Relaxed structures: BaLuP2O8

Biaxial strain was applied to BaLuP2O8 in the (0001) plane. Positive strain is tensile. Indices refer to the conventional cell of the ordered crystal (P-3m1). The atoms and the rest of the lattice relaxed, so that the only stress is the imposed one.

BaLuP2O8 (P-3m1), relaxed in r2SCAN (our DFT code):
{"group": "P-3m1", "cell": {"a": 5.357, "c": 7.565}, "sites": [["Ba", "1a", 0, 0, 0], ["Lu", "1b", 0, 0, 0.5], ["O", "2d", "1/3", "2/3", 0.0426], ["O", "6i", 0.1775, 0.3549, 0.3124], ["P", "2d", "1/3", "2/3", 0.2448]]}

BaLuP2O8 (P-3m1), relaxed in BEEF-vdW (VASP):
{"group": "P-3m1", "cell": {"a": 5.419, "c": 7.702}, "sites": [["Ba", "1a", 0, 0, 0], ["Lu", "1b", 0, 0, 0.5], ["O", "2d", "1/3", "2/3", 0.0468], ["O", "6i", 0.1782, 0.3564, 0.3132], ["P", "2d", "1/3", "2/3", 0.2468]]}

BaLuP2O8 (P-3m1), relaxed in r2SCAN+D4 (our DFT code):
{"group": "P-3m1", "cell": {"a": 5.344, "c": 7.525}, "sites": [["Ba", "1a", 0, 0, 0], ["Lu", "1b", 0, 0, 0.5], ["O", "2d", "1/3", "2/3", 0.0403], ["O", "6i", 0.1773, 0.3546, 0.3116], ["P", "2d", "1/3", "2/3", 0.2435]]}

BaLuP2O8 (P-3m1), relaxed in HSE06 (our DFT code):
{"group": "P-3m1", "cell": {"a": 5.362, "c": 7.642}, "sites": [["Ba", "1a", 0, 0, 0], ["Lu", "1b", 0, 0, 0.5], ["O", "2d", "1/3", "2/3", 0.0465], ["O", "6i", 0.1778, 0.3556, 0.3127], ["P", "2d", "1/3", "2/3", 0.2464]]}

BaLuP2O8 (P-3m1), relaxed in HSE03+SOC (our DFT code):
{"group": "P-3m1", "cell": {"a": 5.365, "c": 7.638}, "sites": [["Ba", "1a", 0, 0, 0], ["Lu", "1b", 0, 0, 0.5], ["O", "2d", "1/3", "2/3", 0.0467], ["O", "6i", 0.1778, 0.3555, 0.3128], ["P", "2d", "1/3", "2/3", 0.2469]]}

BaLuP2O8 (P-3m1), -2% biaxial strain in the (0001) plane, relaxed in r2SCAN (our DFT code):
{"group": "P-3m1", "cell": {"a": 5.249, "c": 7.71}, "sites": [["Ba", "1a", 0, 0, 0], ["Lu", "1b", 0, 0, 0.5], ["O", "2d", "1/3", "2/3", 0.0445], ["O", "6i", 0.1754, 0.3507, 0.3105], ["P", "2d", "1/3", "2/3", 0.2425]]}

BaLuP2O8 (P-3m1), -2% biaxial strain in the (0001) plane, relaxed in PBEsol (our DFT code):
{"group": "P-3m1", "cell": {"a": 5.237, "c": 7.665}, "sites": [["Ba", "1a", 0, 0, 0], ["Lu", "1b", 0, 0, 0.5], ["O", "2d", "1/3", "2/3", 0.0397], ["O", "6i", 0.1742, 0.3485, 0.3087], ["P", "2d", "1/3", "2/3", 0.2398]]}

BaLuP2O8 (P-3m1), -2% biaxial strain in the (0001) plane, relaxed in BEEF-vdW (VASP):
{"group": "P-3m1", "cell": {"a": 5.311, "c": 7.845}, "sites": [["Ba", "1a", 0, 0, 0], ["Lu", "1b", 0, 0, 0.5], ["O", "2d", "1/3", "2/3", 0.0487], ["O", "6i", 0.1761, 0.3522, 0.3114], ["P", "2d", "1/3", "2/3", 0.2446]]}

BaLuP2O8 (P-3m1), -2% biaxial strain in the (0001) plane, relaxed in r2SCAN+D4 (our DFT code):
{"group": "P-3m1", "cell": {"a": 5.237, "c": 7.668}, "sites": [["Ba", "1a", 0, 0, 0], ["Lu", "1b", 0, 0, 0.5], ["O", "2d", "1/3", "2/3", 0.0421], ["O", "6i", 0.1752, 0.3504, 0.3097], ["P", "2d", "1/3", "2/3", 0.2412]]}

BaLuP2O8 (P-3m1), -2% biaxial strain in the (0001) plane, relaxed in HSE06 (our DFT code):
{"group": "P-3m1", "cell": {"a": 5.255, "c": 7.797}, "sites": [["Ba", "1a", 0, 0, 0], ["Lu", "1b", 0, 0, 0.5], ["O", "2d", "1/3", "2/3", 0.0487], ["O", "6i", 0.1757, 0.3515, 0.3111], ["P", "2d", "1/3", "2/3", 0.2438]]}

BaLuP2O8 (P-3m1), -2% biaxial strain in the (0001) plane, relaxed in HSE03+SOC (our DFT code):
{"group": "P-3m1", "cell": {"a": 5.258, "c": 7.791}, "sites": [["Ba", "1a", 0, 0, 0], ["Lu", "1b", 0, 0, 0.5], ["O", "2d", "1/3", "2/3", 0.0487], ["O", "6i", 0.1757, 0.3514, 0.3112], ["P", "2d", "1/3", "2/3", 0.2443]]}

BaLuP2O8 (P-3m1), -1% biaxial strain in the (0001) plane, relaxed in r2SCAN (our DFT code):
{"group": "P-3m1", "cell": {"a": 5.303, "c": 7.635}, "sites": [["Ba", "1a", 0, 0, 0], ["Lu", "1b", 0, 0, 0.5], ["O", "2d", "1/3", "2/3", 0.0434], ["O", "6i", 0.1764, 0.3528, 0.3114], ["P", "2d", "1/3", "2/3", 0.2436]]}

BaLuP2O8 (P-3m1), -1% biaxial strain in the (0001) plane, relaxed in PBEsol (our DFT code):
{"group": "P-3m1", "cell": {"a": 5.291, "c": 7.592}, "sites": [["Ba", "1a", 0, 0, 0], ["Lu", "1b", 0, 0, 0.5], ["O", "2d", "1/3", "2/3", 0.0387], ["O", "6i", 0.1753, 0.3506, 0.3097], ["P", "2d", "1/3", "2/3", 0.2409]]}

BaLuP2O8 (P-3m1), -1% biaxial strain in the (0001) plane, relaxed in BEEF-vdW (VASP):
{"group": "P-3m1", "cell": {"a": 5.365, "c": 7.771}, "sites": [["Ba", "1a", 0, 0, 0], ["Lu", "1b", 0, 0, 0.5], ["O", "2d", "1/3", "2/3", 0.0476], ["O", "6i", 0.1772, 0.3543, 0.3122], ["P", "2d", "1/3", "2/3", 0.2457]]}

BaLuP2O8 (P-3m1), -1% biaxial strain in the (0001) plane, relaxed in r2SCAN+D4 (our DFT code):
{"group": "P-3m1", "cell": {"a": 5.29, "c": 7.594}, "sites": [["Ba", "1a", 0, 0, 0], ["Lu", "1b", 0, 0, 0.5], ["O", "2d", "1/3", "2/3", 0.0411], ["O", "6i", 0.1762, 0.3525, 0.3106], ["P", "2d", "1/3", "2/3", 0.2423]]}

BaLuP2O8 (P-3m1), -1% biaxial strain in the (0001) plane, relaxed in HSE06 (our DFT code):
{"group": "P-3m1", "cell": {"a": 5.308, "c": 7.716}, "sites": [["Ba", "1a", 0, 0, 0], ["Lu", "1b", 0, 0, 0.5], ["O", "2d", "1/3", "2/3", 0.0474], ["O", "6i", 0.1768, 0.3536, 0.3118], ["P", "2d", "1/3", "2/3", 0.245]]}

BaLuP2O8 (P-3m1), -1% biaxial strain in the (0001) plane, relaxed in HSE03+SOC (our DFT code):
{"group": "P-3m1", "cell": {"a": 5.311, "c": 7.712}, "sites": [["Ba", "1a", 0, 0, 0], ["Lu", "1b", 0, 0, 0.5], ["O", "2d", "1/3", "2/3", 0.0476], ["O", "6i", 0.1767, 0.3535, 0.3119], ["P", "2d", "1/3", "2/3", 0.2455]]}

BaLuP2O8 (P-3m1), +1% biaxial strain in the (0001) plane, relaxed in r2SCAN (our DFT code):
{"group": "P-3m1", "cell": {"a": 5.41, "c": 7.5}, "sites": [["Ba", "1a", 0, 0, 0], ["Lu", "1b", 0, 0, 0.5], ["O", "2d", "1/3", "2/3", 0.0421], ["O", "6i", 0.1785, 0.357, 0.3136], ["P", "2d", "1/3", "2/3", 0.2462]]}

BaLuP2O8 (P-3m1), +1% biaxial strain in the (0001) plane, relaxed in PBEsol (our DFT code):
{"group": "P-3m1", "cell": {"a": 5.398, "c": 7.458}, "sites": [["Ba", "1a", 0, 0, 0], ["Lu", "1b", 0, 0, 0.5], ["O", "2d", "1/3", "2/3", 0.0374], ["O", "6i", 0.1774, 0.3548, 0.3119], ["P", "2d", "1/3", "2/3", 0.2435]]}

BaLuP2O8 (P-3m1), +1% biaxial strain in the (0001) plane, relaxed in BEEF-vdW (VASP):
{"group": "P-3m1", "cell": {"a": 5.473, "c": 7.639}, "sites": [["Ba", "1a", 0, 0, 0], ["Lu", "1b", 0, 0, 0.5], ["O", "2d", "1/3", "2/3", 0.0462], ["O", "6i", 0.1792, 0.3585, 0.3143], ["P", "2d", "1/3", "2/3", 0.2481]]}

BaLuP2O8 (P-3m1), +1% biaxial strain in the (0001) plane, relaxed in r2SCAN+D4 (our DFT code):
{"group": "P-3m1", "cell": {"a": 5.397, "c": 7.46}, "sites": [["Ba", "1a", 0, 0, 0], ["Lu", "1b", 0, 0, 0.5], ["O", "2d", "1/3", "2/3", 0.0397], ["O", "6i", 0.1783, 0.3566, 0.3128], ["P", "2d", "1/3", "2/3", 0.2449]]}

BaLuP2O8 (P-3m1), +1% biaxial strain in the (0001) plane, relaxed in HSE06 (our DFT code):
{"group": "P-3m1", "cell": {"a": 5.416, "c": 7.572}, "sites": [["Ba", "1a", 0, 0, 0], ["Lu", "1b", 0, 0, 0.5], ["O", "2d", "1/3", "2/3", 0.0459], ["O", "6i", 0.1788, 0.3576, 0.3136], ["P", "2d", "1/3", "2/3", 0.2479]]}

BaLuP2O8 (P-3m1), +1% biaxial strain in the (0001) plane, relaxed in HSE03+SOC (our DFT code):
{"group": "P-3m1", "cell": {"a": 5.419, "c": 7.569}, "sites": [["Ba", "1a", 0, 0, 0], ["Lu", "1b", 0, 0, 0.5], ["O", "2d", "1/3", "2/3", 0.0462], ["O", "6i", 0.1788, 0.3575, 0.3137], ["P", "2d", "1/3", "2/3", 0.2485]]}

BaLuP2O8 (P-3m1), +2% biaxial strain in the (0001) plane, relaxed in r2SCAN (our DFT code):
{"group": "P-3m1", "cell": {"a": 5.464, "c": 7.44}, "sites": [["Ba", "1a", 0, 0, 0], ["Lu", "1b", 0, 0, 0.5], ["O", "2d", "1/3", "2/3", 0.0417], ["O", "6i", 0.1795, 0.359, 0.3148], ["P", "2d", "1/3", "2/3", 0.2476]]}

BaLuP2O8 (P-3m1), +2% biaxial strain in the (0001) plane, relaxed in PBEsol (our DFT code):
{"group": "P-3m1", "cell": {"a": 5.451, "c": 7.397}, "sites": [["Ba", "1a", 0, 0, 0], ["Lu", "1b", 0, 0, 0.5], ["O", "2d", "1/3", "2/3", 0.0371], ["O", "6i", 0.1784, 0.3568, 0.3132], ["P", "2d", "1/3", "2/3", 0.245]]}

BaLuP2O8 (P-3m1), +2% biaxial strain in the (0001) plane, relaxed in BEEF-vdW (VASP):
{"group": "P-3m1", "cell": {"a": 5.527, "c": 7.582}, "sites": [["Ba", "1a", 0, 0, 0], ["Lu", "1b", 0, 0, 0.5], ["O", "2d", "1/3", "2/3", 0.046], ["O", "6i", 0.1802, 0.3605, 0.3155], ["P", "2d", "1/3", "2/3", 0.2495]]}

BaLuP2O8 (P-3m1), +2% biaxial strain in the (0001) plane, relaxed in r2SCAN+D4 (our DFT code):
{"group": "P-3m1", "cell": {"a": 5.451, "c": 7.399}, "sites": [["Ba", "1a", 0, 0, 0], ["Lu", "1b", 0, 0, 0.5], ["O", "2d", "1/3", "2/3", 0.0393], ["O", "6i", 0.1793, 0.3587, 0.314], ["P", "2d", "1/3", "2/3", 0.2463]]}

BaLuP2O8 (P-3m1), +2% biaxial strain in the (0001) plane, relaxed in HSE06 (our DFT code):
{"group": "P-3m1", "cell": {"a": 5.469, "c": 7.509}, "sites": [["Ba", "1a", 0, 0, 0], ["Lu", "1b", 0, 0, 0.5], ["O", "2d", "1/3", "2/3", 0.0455], ["O", "6i", 0.1798, 0.3596, 0.3147], ["P", "2d", "1/3", "2/3", 0.2495]]}

BaLuP2O8 (P-3m1), +2% biaxial strain in the (0001) plane, relaxed in HSE03+SOC (our DFT code):
{"group": "P-3m1", "cell": {"a": 5.472, "c": 7.507}, "sites": [["Ba", "1a", 0, 0, 0], ["Lu", "1b", 0, 0, 0.5], ["O", "2d", "1/3", "2/3", 0.0458], ["O", "6i", 0.1798, 0.3595, 0.3149], ["P", "2d", "1/3", "2/3", 0.2502]]}

BaLuP2O8 (P-3m1), +2% biaxial strain in the (0001) plane, other dimensions held, relaxed in r2SCAN (our DFT code):
{"group": "P-3m1", "cell": {"a": 5.464, "c": 7.566}, "sites": [["Ba", "1a", 0, 0, 0], ["Lu", "1b", 0, 0, 0.5], ["O", "2d", "1/3", "2/3", 0.0477], ["O", "6i", 0.1794, 0.3588, 0.3164], ["P", "2d", "1/3", "2/3", 0.2503]]}

BaLuP2O8 (P-3m1), +2% biaxial strain in the (0001) plane, other dimensions held, relaxed in PBEsol (our DFT code):
{"group": "P-3m1", "cell": {"a": 5.451, "c": 7.523}, "sites": [["Ba", "1a", 0, 0, 0], ["Lu", "1b", 0, 0, 0.5], ["O", "2d", "1/3", "2/3", 0.0432], ["O", "6i", 0.1783, 0.3565, 0.3148], ["P", "2d", "1/3", "2/3", 0.2477]]}

BaLuP2O8 (P-3m1), +2% biaxial strain in the (0001) plane, other dimensions held, relaxed in BEEF-vdW (VASP):
{"group": "P-3m1", "cell": {"a": 5.527, "c": 7.702}, "sites": [["Ba", "1a", 0, 0, 0], ["Lu", "1b", 0, 0, 0.5], ["O", "2d", "1/3", "2/3", 0.0516], ["O", "6i", 0.1801, 0.3603, 0.3171], ["P", "2d", "1/3", "2/3", 0.252]]}

BaLuP2O8 (P-3m1), +2% biaxial strain in the (0001) plane, other dimensions held, relaxed in r2SCAN+D4 (our DFT code):
{"group": "P-3m1", "cell": {"a": 5.451, "c": 7.526}, "sites": [["Ba", "1a", 0, 0, 0], ["Lu", "1b", 0, 0, 0.5], ["O", "2d", "1/3", "2/3", 0.0454], ["O", "6i", 0.1792, 0.3584, 0.3155], ["P", "2d", "1/3", "2/3", 0.2489]]}

BaLuP2O8 (P-3m1), +2% biaxial strain in the (0001) plane, other dimensions held, relaxed in HSE06 (our DFT code):
{"group": "P-3m1", "cell": {"a": 5.469, "c": 7.642}, "sites": [["Ba", "1a", 0, 0, 0], ["Lu", "1b", 0, 0, 0.5], ["O", "2d", "1/3", "2/3", 0.0518], ["O", "6i", 0.1797, 0.3595, 0.3166], ["P", "2d", "1/3", "2/3", 0.2523]]}

BaLuP2O8 (P-3m1), +2% biaxial strain in the (0001) plane, other dimensions held, relaxed in HSE03+SOC (our DFT code):
{"group": "P-3m1", "cell": {"a": 5.472, "c": 7.638}, "sites": [["Ba", "1a", 0, 0, 0], ["Lu", "1b", 0, 0, 0.5], ["O", "2d", "1/3", "2/3", 0.0521], ["O", "6i", 0.1797, 0.3594, 0.3167], ["P", "2d", "1/3", "2/3", 0.2529]]}
